Relaxed structures: Zr2Nb2C3

In Zr2Nb2C3, every C atom was replaced by B, Si or Ge. Each began in the structure of Zr2Nb2C3, and the atoms and the lattice relaxed within its symmetry.

Zr2Nb2C3 (C2/m), relaxed in r2SCAN+rVV10:
{"group": "C2/m", "cell": {"a": 10.94, "b": 3.266, "c": 5.534, "beta": 103.95}, "sites": [["C", "2a", 0, 0, 0], ["C", "4i", 0.249, 0.5, 0.2542], ["Nb", "4i", 0.14, 0, 0.3545], ["Zr", "4i", 0.1196, 0.5, 0.862]]}

Zr2Nb2C3 (C2/m), relaxed in HISS:
{"group": "C2/m", "cell": {"a": 10.912, "b": 3.247, "c": 5.509, "beta": 104.34}, "sites": [["C", "2a", 0, 0, 0], ["C", "4i", 0.2495, 0.5, 0.2544], ["Nb", "4i", 0.141, 0, 0.3528], ["Zr", "4i", 0.1197, 0.5, 0.8613]]}

Zr2Nb2B3 (C2/m), relaxed in r2SCAN:
{"group": "C2/m", "cell": {"a": 11.077, "b": 3.44, "c": 5.707, "beta": 102.54}, "sites": [["B", "2a", 0, 0, 0], ["B", "4i", 0.2461, 0.5, 0.2647], ["Nb", "4i", 0.1352, 0, 0.3591], ["Zr", "4i", 0.1199, 0.5, 0.8601]]}

Zr2Nb2B3 (C2/m), relaxed in PBEsol:
{"group": "C2/m", "cell": {"a": 10.952, "b": 3.409, "c": 5.654, "beta": 102.34}, "sites": [["B", "2a", 0, 0, 0], ["B", "4i", 0.246, 0.5, 0.263], ["Nb", "4i", 0.1339, 0, 0.3612], ["Zr", "4i", 0.1201, 0.5, 0.859]]}

Zr2Nb2B3 (C2/m), relaxed in r2SCAN+rVV10:
{"group": "C2/m", "cell": {"a": 11.043, "b": 3.435, "c": 5.691, "beta": 102.45}, "sites": [["B", "2a", 0, 0, 0], ["B", "4i", 0.2459, 0.5, 0.2644], ["Nb", "4i", 0.1347, 0, 0.3598], ["Zr", "4i", 0.1199, 0.5, 0.8595]]}

Zr2Nb2B3 (C2/m), relaxed in HSE06:
{"group": "C2/m", "cell": {"a": 11.027, "b": 3.424, "c": 5.687, "beta": 102.46}, "sites": [["B", "2a", 0, 0, 0], ["B", "4i", 0.2463, 0.5, 0.2653], ["Nb", "4i", 0.1355, 0, 0.359], ["Zr", "4i", 0.1201, 0.5, 0.8612]]}

Zr2Nb2B3 (C2/m), relaxed in HISS:
{"group": "C2/m", "cell": {"a": 11.022, "b": 3.42, "c": 5.681, "beta": 102.49}, "sites": [["B", "2a", 0, 0, 0], ["B", "4i", 0.2463, 0.5, 0.2662], ["Nb", "4i", 0.1359, 0, 0.3584], ["Zr", "4i", 0.1201, 0.5, 0.8616]]}

Zr2Nb2Si3 (C2/m), relaxed in PBEsol:
{"group": "C2/m", "cell": {"a": 13.24, "b": 3.675, "c": 5.173, "beta": 101.71}, "sites": [["Nb", "4i", 0.1622, 0, 0.339], ["Si", "2a", 0, 0, 0], ["Si", "4i", 0.2374, 0, 0.8465], ["Zr", "4i", 0.0818, 0.5, 0.7545]]}

Zr2Nb2Si3 (C2/m), relaxed in r2SCAN+rVV10:
{"group": "C2/m", "cell": {"a": 13.333, "b": 3.695, "c": 5.198, "beta": 101.84}, "sites": [["Nb", "4i", 0.1623, 0, 0.3387], ["Si", "2a", 0, 0, 0], ["Si", "4i", 0.238, 0, 0.8471], ["Zr", "4i", 0.0819, 0.5, 0.7558]]}

Zr2Nb2Si3 (C2/m), relaxed in HSE06:
{"group": "C2/m", "cell": {"a": 13.296, "b": 3.69, "c": 5.198, "beta": 101.86}, "sites": [["Nb", "4i", 0.1621, 0, 0.3399], ["Si", "2a", 0, 0, 0], ["Si", "4i", 0.2383, 0, 0.8454], ["Zr", "4i", 0.0819, 0.5, 0.7569]]}

Zr2Nb2Si3 (C2/m), relaxed in HISS:
{"group": "C2/m", "cell": {"a": 13.264, "b": 3.683, "c": 5.187, "beta": 101.88}, "sites": [["Nb", "4i", 0.1622, 0, 0.3398], ["Si", "2a", 0, 0, 0], ["Si", "4i", 0.2382, 0, 0.8459], ["Zr", "4i", 0.0818, 0.5, 0.758]]}

Zr2Nb2Ge3 (C2/m), relaxed in r2SCAN:
{"group": "C2/m", "cell": {"a": 10.654, "b": 3.679, "c": 7.158, "beta": 112.78}, "sites": [["Ge", "2a", 0, 0, 0], ["Ge", "4i", 0.1878, 0.5, 0.1944], ["Nb", "4i", 0.1335, 0, 0.4243], ["Zr", "4i", 0.108, 0.5, 0.7705]]}

Zr2Nb2Ge3 (C2/m), relaxed in PBEsol:
{"group": "C2/m", "cell": {"a": 10.49, "b": 3.658, "c": 7.105, "beta": 112.41}, "sites": [["Ge", "2a", 0, 0, 0], ["Ge", "4i", 0.1877, 0.5, 0.1965], ["Nb", "4i", 0.1319, 0, 0.4249], ["Zr", "4i", 0.1095, 0.5, 0.7733]]}

Zr2Nb2Ge3 (C2/m), relaxed in r2SCAN+rVV10:
{"group": "C2/m", "cell": {"a": 10.612, "b": 3.668, "c": 7.142, "beta": 112.72}, "sites": [["Ge", "2a", 0, 0, 0], ["Ge", "4i", 0.1876, 0.5, 0.1943], ["Nb", "4i", 0.1333, 0, 0.4245], ["Zr", "4i", 0.1081, 0.5, 0.7708]]}

Zr2Nb2Ge3 (C2/m), relaxed in HSE06:
{"group": "C2/m", "cell": {"a": 10.637, "b": 3.661, "c": 7.142, "beta": 113.0}, "sites": [["Ge", "2a", 0, 0, 0], ["Ge", "4i", 0.1878, 0.5, 0.1948], ["Nb", "4i", 0.1341, 0, 0.4243], ["Zr", "4i", 0.1083, 0.5, 0.7707]]}

Zr2Nb2Ge3 (C2/m), relaxed in HISS:
{"group": "C2/m", "cell": {"a": 10.622, "b": 3.648, "c": 7.13, "beta": 113.11}, "sites": [["Ge", "2a", 0, 0, 0], ["Ge", "4i", 0.1871, 0.5, 0.1941], ["Nb", "4i", 0.1348, 0, 0.4245], ["Zr", "4i", 0.1085, 0.5, 0.7711]]}

Zr2Nb2B3 (C2/m), held on the lattice of Zr2Nb2C3, relaxed in r2SCAN:
{"group": "C2/m", "cell": {"a": 10.965, "b": 3.273, "c": 5.547, "beta": 104.0}, "sites": [["B", "2a", 0, 0, 0], ["B", "4i", 0.2457, 0.5, 0.26], ["Nb", "4i", 0.1333, 0, 0.3622], ["Zr", "4i", 0.1184, 0.5, 0.8514]]}

Zr2Nb2B3 (C2/m), held on the lattice of Zr2Nb2C3, relaxed in PBEsol:
{"group": "C2/m", "cell": {"a": 10.856, "b": 3.246, "c": 5.504, "beta": 103.68}, "sites": [["B", "2a", 0, 0, 0], ["B", "4i", 0.2454, 0.5, 0.2585], ["Nb", "4i", 0.1321, 0, 0.3645], ["Zr", "4i", 0.1188, 0.5, 0.8513]]}

Zr2Nb2B3 (C2/m), held on the lattice of Zr2Nb2C3, relaxed in r2SCAN+rVV10:
{"group": "C2/m", "cell": {"a": 10.94, "b": 3.266, "c": 5.534, "beta": 103.95}, "sites": [["B", "2a", 0, 0, 0], ["B", "4i", 0.2455, 0.5, 0.2598], ["Nb", "4i", 0.1329, 0, 0.3628], ["Zr", "4i", 0.1184, 0.5, 0.851]]}

Zr2Nb2B3 (C2/m), held on the lattice of Zr2Nb2C3, relaxed in HSE06:
{"group": "C2/m", "cell": {"a": 10.919, "b": 3.255, "c": 5.52, "beta": 104.16}, "sites": [["B", "2a", 0, 0, 0], ["B", "4i", 0.246, 0.5, 0.2603], ["Nb", "4i", 0.1338, 0, 0.3615], ["Zr", "4i", 0.1185, 0.5, 0.8519]]}

Zr2Nb2B3 (C2/m), held on the lattice of Zr2Nb2C3, relaxed in HISS:
{"group": "C2/m", "cell": {"a": 10.912, "b": 3.247, "c": 5.508, "beta": 104.32}, "sites": [["B", "2a", 0, 0, 0], ["B", "4i", 0.246, 0.5, 0.2611], ["Nb", "4i", 0.1342, 0, 0.3607], ["Zr", "4i", 0.1183, 0.5, 0.8518]]}
